Relaxed structures: Si

In pure Si, a fraction x of the Si atoms was replaced by Sn. Every composition used one cell of 12 atoms, and the atoms and the lattice relaxed.

Si (Cmcm), relaxed in PBEsol:
{"group": "Cmcm", "cell": {"a": 3.824, "b": 10.697, "c": 12.653}, "sites": [["Si", "8f", 0, 0.0288, 0.5906], ["Si", "8f", 0, 0.243, 0.5549], ["Si", "8f", 0, 0.4287, 0.6572]]}

SnSi3 (Cm), relaxed in PBEsol:
{"group": "Cm", "cell": {"a": 11.174, "b": 4.016, "c": 13.491, "beta": 91.11}, "sites": [["Si", "2a", 0.0294, 0, 0.911], ["Si", "2a", 0.0358, 0, 0.5846], ["Si", "2a", 0.065, 0.5, 0.1515], ["Si", "2a", 0.2392, 0, 0.5505], ["Si", "2a", 0.2403, 0, 0.9337], ["Si", "2a", 0.2576, 0.5, 0.454], ["Si", "2a", 0.4301, 0, 0.8541], ["Si", "2a", 0.4607, 0.5, 0.4195], ["Si", "2a", 0.4855, 0.5, 0.0833], ["Sn", "2a", 0.0649, 0.5, 0.3424], ["Sn", "2a", 0.2596, 0.5, 0.0529], ["Sn", "2a", 0.4319, 0, 0.6625]]}

SnSi3 (Cm), relaxed in r2SCAN:
{"group": "Cm", "cell": {"a": 11.212, "b": 4.025, "c": 13.535, "beta": 91.06}, "sites": [["Si", "2a", 0.0294, 0, 0.9115], ["Si", "2a", 0.0357, 0, 0.5844], ["Si", "2a", 0.0653, 0.5, 0.1516], ["Si", "2a", 0.2386, 0, 0.5504], ["Si", "2a", 0.2403, 0, 0.934], ["Si", "2a", 0.2581, 0.5, 0.4537], ["Si", "2a", 0.4301, 0, 0.8537], ["Si", "2a", 0.4608, 0.5, 0.4194], ["Si", "2a", 0.4851, 0.5, 0.0838], ["Sn", "2a", 0.0651, 0.5, 0.3424], ["Sn", "2a", 0.2599, 0.5, 0.0529], ["Sn", "2a", 0.4316, 0, 0.6622]]}

SnSi3 (Cm), relaxed in HSE06:
{"group": "Cm", "cell": {"a": 11.181, "b": 4.021, "c": 13.531, "beta": 91.02}, "sites": [["Si", "2a", 0.0291, 0, 0.9116], ["Si", "2a", 0.0355, 0, 0.5843], ["Si", "2a", 0.0655, 0.5, 0.1517], ["Si", "2a", 0.2389, 0, 0.5503], ["Si", "2a", 0.2401, 0, 0.9344], ["Si", "2a", 0.258, 0.5, 0.4538], ["Si", "2a", 0.4299, 0, 0.8535], ["Si", "2a", 0.4612, 0.5, 0.4194], ["Si", "2a", 0.4851, 0.5, 0.0838], ["Sn", "2a", 0.0653, 0.5, 0.3425], ["Sn", "2a", 0.2597, 0.5, 0.0526], ["Sn", "2a", 0.4317, 0, 0.662]]}

Sn7Si5 (Cm), relaxed in PBEsol:
{"group": "Cm", "cell": {"a": 11.913, "b": 4.292, "c": 14.301, "beta": 90.09}, "sites": [["Si", "2a", 0.2473, 0, 0.4414], ["Si", "2a", 0.2495, 0, 0.0637], ["Si", "2a", 0.421, 0, 0.1506], ["Si", "2a", 0.4724, 0.5, 0.919], ["Si", "2a", 0.4735, 0.5, 0.5834], ["Sn", "2a", 0.0315, 0, 0.0962], ["Sn", "2a", 0.0364, 0, 0.4076], ["Sn", "2a", 0.0615, 0.5, 0.8498], ["Sn", "2a", 0.0629, 0.5, 0.6531], ["Sn", "2a", 0.2613, 0.5, 0.9573], ["Sn", "2a", 0.2629, 0.5, 0.5468], ["Sn", "2a", 0.4198, 0, 0.3313]]}

Sn7Si5 (Cm), relaxed in r2SCAN:
{"group": "Cm", "cell": {"a": 11.958, "b": 4.308, "c": 14.356, "beta": 90.13}, "sites": [["Si", "2a", 0.2468, 0, 0.4416], ["Si", "2a", 0.2495, 0, 0.0638], ["Si", "2a", 0.4209, 0, 0.1515], ["Si", "2a", 0.4723, 0.5, 0.9185], ["Si", "2a", 0.4736, 0.5, 0.5833], ["Sn", "2a", 0.031, 0, 0.0957], ["Sn", "2a", 0.0362, 0, 0.4075], ["Sn", "2a", 0.0617, 0.5, 0.8494], ["Sn", "2a", 0.0631, 0.5, 0.6528], ["Sn", "2a", 0.2616, 0.5, 0.9571], ["Sn", "2a", 0.2633, 0.5, 0.5467], ["Sn", "2a", 0.4199, 0, 0.3321]]}

Sn7Si5 (Cm), relaxed in HSE06:
{"group": "Cm", "cell": {"a": 11.92, "b": 4.302, "c": 14.35, "beta": 90.11}, "sites": [["Si", "2a", 0.2468, 0, 0.4418], ["Si", "2a", 0.2492, 0, 0.0636], ["Si", "2a", 0.421, 0, 0.1517], ["Si", "2a", 0.4725, 0.5, 0.9184], ["Si", "2a", 0.4735, 0.5, 0.5834], ["Sn", "2a", 0.0306, 0, 0.0953], ["Sn", "2a", 0.0359, 0, 0.4079], ["Sn", "2a", 0.0622, 0.5, 0.8493], ["Sn", "2a", 0.0634, 0.5, 0.6527], ["Sn", "2a", 0.2616, 0.5, 0.9573], ["Sn", "2a", 0.2632, 0.5, 0.5464], ["Sn", "2a", 0.4201, 0, 0.3323]]}

Sn5Si (Cmc21), relaxed in PBEsol:
{"group": "Cmc2_1", "cell": {"a": 4.479, "b": 12.492, "c": 14.881}, "sites": [["Si", "4a", 0, 0.0192, 0.9128], ["Sn", "4a", 0, 0.0367, 0.5838], ["Sn", "4a", 0, 0.2255, 0.9378], ["Sn", "4a", 0, 0.2569, 0.5525], ["Sn", "4a", 0, 0.4308, 0.8512], ["Sn", "4a", 0, 0.44, 0.662]]}

Sn5Si (Cmc21), relaxed in r2SCAN:
{"group": "Cmc2_1", "cell": {"a": 4.497, "b": 12.553, "c": 14.924}, "sites": [["Si", "4a", 0, 0.0177, 0.9134], ["Sn", "4a", 0, 0.0381, 0.5846], ["Sn", "4a", 0, 0.224, 0.9377], ["Sn", "4a", 0, 0.2575, 0.5521], ["Sn", "4a", 0, 0.4296, 0.8507], ["Sn", "4a", 0, 0.4406, 0.6615]]}

Sn5Si (Cmc21), relaxed in HSE06:
{"group": "Cmc2_1", "cell": {"a": 4.491, "b": 12.508, "c": 14.916}, "sites": [["Si", "4a", 0, 0.0188, 0.913], ["Sn", "4a", 0, 0.0365, 0.5841], ["Sn", "4a", 0, 0.2252, 0.9386], ["Sn", "4a", 0, 0.2563, 0.5522], ["Sn", "4a", 0, 0.4302, 0.8507], ["Sn", "4a", 0, 0.4396, 0.6614]]}

Sn (Cmcm), relaxed in PBEsol:
{"group": "Cmcm", "cell": {"a": 4.622, "b": 12.841, "c": 15.227}, "sites": [["Sn", "8f", 0, 0.0291, 0.5907], ["Sn", "8f", 0, 0.2442, 0.5548], ["Sn", "8f", 0, 0.4297, 0.6573]]}

Sn (Cmcm), relaxed in HSE06:
{"group": "Cmcm", "cell": {"a": 4.634, "b": 12.862, "c": 15.266}, "sites": [["Sn", "8f", 0, 0.0287, 0.5907], ["Sn", "8f", 0, 0.2437, 0.5547], ["Sn", "8f", 0, 0.4293, 0.6573]]}
